Computed properties of NaHClBr (Cm)

The starting structure is a calculated one from the Alexandria database (agm005209991).

Method
We optimised the atoms and lattice with plane-wave r2SCAN in our DFT code, keeping the symmetry. We then ran the hybrid HSE06 (Quantum ESPRESSO) on the result. For comparison we relaxed it with PBEsol (our DFT code).

Computing times, on virtual CPUs of a shared AMD EPYC server
Method | k-points | One run
r2SCAN (our DFT code) | 8×8×5 | 46 s on 1 CPU
PBEsol (our DFT code) | 8×8×5 | 39 s on 1 CPU
mTASK (VASP) | 8×8×5 | not given
r2SCAN+D3(BJ) (our DFT code) | 8×8×5 | 24 s on 1 CPU
HSE06 (Quantum ESPRESSO) | 4×4×3 | not given
HISS+SOC (our DFT code) | 4×4×3 | 2.8 min on 1 CPU
HSE06+BSE (VASP) | 7×7×4 | not given
One run is the wall time to compute the 4-atom cell from scratch, at fixed geometry with those k-points, plus any analysis of its bands, orbitals and charges, which differs between methods. The time of a method with +BSE in its name includes its semilocal bands and screening, but not the run whose gap it borrows.

The relaxed crystal lies within 0.1 Å of the higher symmetry R3m. In a test of crystals so near a higher symmetry, about one in twenty had stopped over 1 meV per atom short of its minimum. The formation energy's elemental references include the Br2 molecule.

Structure
The crystal is monoclinic (Cm). Its primitive cell in extended XYZ format, in Å:
4
Lattice="-1.4737 -2.1955 -3.5003 -1.4737 2.1955 -3.5003 6.6704 0 -0.0397" pbc="T T T"
H 1.711 0 -3.45
Na 0.022 0 -0.001
Cl 0.39 0 -2.903
Br 3.428 0 -4.159

Na has 3 Br at 2.90 and 3 Cl at 2.93 Å.

Properties
Band gap (eV): r2SCAN gives 5.26, HSE06 gives 5.69, PBEsol gives 4.60
Formation energy (eV/atom): r2SCAN gives −1.205, PBEsol gives −1.115
Volume per atom (Å³): r2SCAN gives 25.70, PBEsol gives 25.56
Mean static permittivity: r2SCAN gives 7.0, PBEsol gives 7.6
Bulk modulus (GPa): PBEsol gives 13
Harmonic-mean electron mass (m_e): r2SCAN gives 0.413, PBEsol gives 0.404

In r2SCAN the gap is indirect; the valence edge is mainly Br p. Local-orbital LDA in the program GPAW disagrees on the harmonic-mean electron mass, giving 1.447 m_e. mTASK in the program VASP disagrees on the harmonic-mean electron mass, giving 1.256 m_e. Local-orbital PBEsol in the program CP2K has no result, as it failed a test of convergence. LAK in the program VASP has no result, as its relaxation didn't settle in 14 steps. Excitons were added by the Bethe-Salpeter equation (HSE06+BSE, in VASP), on PBEsol bands moved rigidly to the gap of HSE06. In tests, such excitons' binding energies lay up to 35% above those of published calculations. The ions are held still. In a polar crystal their screening weakens the real binding, at times severalfold if it is well under 1 eV. The equation's k-mesh and limited bands can put its refractive index 5% off, or 10% near the absorption edge. HSE06's gap is often 1 to 3 eV too narrow in a wide-gap crystal, and about 1 eV in a thin film, which puts the excitons too low by as much, and an index up to 15% too high. In HSE06+BSE, the lowest direct exciton's binding energy is 0.99 eV, the lowest bright exciton's energy is 4.77 eV and the mean refractive index at 589 nm is 1.84. The binding energy counts from the smallest direct gap, and that exciton is bright.

Stability
At 0 K, r2SCAN finds no imaginary vibration at the zone centre.